Monoclinic Na6ZnGe2 from first principles

Na6ZnGe2 was derived from Na6ZnSn2 (C2/m) by replacing Sn by Ge.

How was it computed?
VASP relaxed the cell in r2SCAN, with PBE PAW potentials (Na_pv, Zn, Ge_d), a 500 eV cutoff, Gaussian smearing of 0.1 eV. A copy was also relaxed with PBEsol (VASP) and the machine-learned potential PET-OMAD-S.

Computing times, on virtual CPUs of a shared Intel Xeon server
Method | k-points | One run
r2SCAN (VASP) | 6×6×3 | not given
r2SCAN (GPAW) | 6×6×3 | 7.5 min on 8 CPUs
PBEsol (VASP) | 6×6×3 | not given
r2SCAN+rVV10 (VASP) | 6×6×3 | not given
PET-OMAD-S | n/a | under 1 s on 1 CPU
One run is the wall time to compute the 9-atom cell from scratch, at fixed geometry with those k-points, plus any analysis of its bands, orbitals and charges, which differs between methods.

The density of states is a broadened average over interpolated bands, and can be 20% or more from the value at the Fermi level itself.

What does the calculation predict?
Formation energy (eV/atom): r2SCAN gives −0.158, PBEsol gives −0.086, PET-OMAD-S gives −0.094
Volume per atom (Å³): r2SCAN gives 24.62, PBEsol gives 24.66, PET-OMAD-S gives 24.76
Bulk modulus (GPa): PET-OMAD-S gives 19
Density of states at E_F (states/eV per atom): r2SCAN gives 0.04, PBEsol gives 0.10

It has no band gap in r2SCAN.

What is known of its stability?
At 0 K, PET-OMAD-S finds no imaginary vibration in a supercell of 36 atoms.

Where are the atoms?
The crystal is monoclinic, C2/m (No. 12), with a = 9.673 Å, b = 5.190 Å, c = 8.964 Å, β = 100.0°. Its sites are Na 4i (0.467, 0, 0.271), 4i (0.178, 0, 0.582), 4i (0.708, 0, 0.076); Zn 2a (0, 0, 0); Ge 4i (0.143, 0, 0.245).